Relaxed structures: Mo3Se2S2Te2

Hydrostatic pressure was applied to Mo3Se2S2Te2. The atoms and the lattice relaxed at each pressure.

Mo3Se2S2Te2 (Cm), at 1.5 GPa, relaxed in r2SCAN+rVV10:
{"group": "Cm", "cell": {"a": 13.081, "b": 3.324, "c": 10.055, "beta": 121.92}, "sites": [["Mo", "2a", 0.0046, 0, 0.9947], ["Mo", "2a", 0.1703, 0.5, 0.3277], ["Mo", "2a", 0.346, 0, 0.6726], ["S", "2a", 0.003, 0, 0.7543], ["S", "2a", 0.1609, 0.5, 0.0818], ["Se", "2a", 0.2808, 0.5, 0.8036], ["Se", "2a", 0.3395, 0, 0.4159], ["Te", "2a", 0.104, 0, 0.4801], ["Te", "2a", 0.4269, 0, 0.1355]]}

Mo3Se2S2Te2 (Cm), at 1.5 GPa, relaxed in rVV10:
{"group": "Cm", "cell": {"a": 13.122, "b": 3.375, "c": 10.157, "beta": 121.5}, "sites": [["Mo", "2a", 0.0049, 0, 0.9945], ["Mo", "2a", 0.1702, 0.5, 0.3272], ["Mo", "2a", 0.3467, 0, 0.6731], ["S", "2a", 0.0044, 0, 0.7543], ["S", "2a", 0.1619, 0.5, 0.0814], ["Se", "2a", 0.2792, 0.5, 0.804], ["Se", "2a", 0.341, 0, 0.4155], ["Te", "2a", 0.1029, 0, 0.4807], ["Te", "2a", 0.4249, 0, 0.1352]]}

Mo3Se2S2Te2 (Cm), at 3 GPa, relaxed in r2SCAN+rVV10:
{"group": "Cm", "cell": {"a": 12.86, "b": 3.31, "c": 9.956, "beta": 121.43}, "sites": [["Mo", "2a", 0.1538, 0.5, 0.3272], ["Mo", "2a", 0.3296, 0, 0.6726], ["Mo", "2a", 0.4953, 0.5, 0.0054], ["S", "2a", 0.3372, 0, 0.919], ["S", "2a", 0.4949, 0.5, 0.2461], ["Se", "2a", 0.1586, 0.5, 0.5846], ["Se", "2a", 0.2214, 0, 0.1958], ["Te", "2a", 0.0754, 0.5, 0.8641], ["Te", "2a", 0.3979, 0.5, 0.5193]]}

Mo3Se2S2Te2 (Cm), at 3 GPa, relaxed in rVV10:
{"group": "Cm", "cell": {"a": 12.925, "b": 3.359, "c": 10.063, "beta": 121.1}, "sites": [["Mo", "2a", 0.005, 0, 0.9945], ["Mo", "2a", 0.1702, 0.5, 0.3269], ["Mo", "2a", 0.3469, 0, 0.6733], ["S", "2a", 0.0064, 0, 0.7539], ["S", "2a", 0.1636, 0.5, 0.0807], ["Se", "2a", 0.2772, 0.5, 0.8046], ["Se", "2a", 0.3425, 0, 0.4151], ["Te", "2a", 0.1012, 0, 0.4813], ["Te", "2a", 0.4229, 0, 0.1356]]}

Mo3Se2S2Te2 (Cm), at 4.5 GPa, relaxed in r2SCAN+rVV10:
{"group": "Cm", "cell": {"a": 12.694, "b": 3.297, "c": 9.879, "beta": 121.1}, "sites": [["Mo", "2a", 0.0048, 0, 0.9946], ["Mo", "2a", 0.1704, 0.5, 0.3272], ["Mo", "2a", 0.3464, 0, 0.6729], ["S", "2a", 0.0068, 0, 0.7536], ["S", "2a", 0.1643, 0.5, 0.0804], ["Se", "2a", 0.2769, 0.5, 0.8047], ["Se", "2a", 0.3427, 0, 0.4151], ["Te", "2a", 0.1007, 0, 0.4812], ["Te", "2a", 0.4229, 0, 0.1362]]}

Mo3Se2S2Te2 (Cm), at 4.5 GPa, relaxed in rVV10:
{"group": "Cm", "cell": {"a": 12.772, "b": 3.344, "c": 9.985, "beta": 120.82}, "sites": [["Mo", "2a", 0.0051, 0, 0.9945], ["Mo", "2a", 0.1703, 0.5, 0.3267], ["Mo", "2a", 0.347, 0, 0.6734], ["S", "2a", 0.0079, 0, 0.7536], ["S", "2a", 0.165, 0.5, 0.0801], ["Se", "2a", 0.2756, 0.5, 0.8051], ["Se", "2a", 0.3438, 0, 0.4149], ["Te", "2a", 0.0999, 0, 0.4818], ["Te", "2a", 0.4213, 0, 0.1359]]}
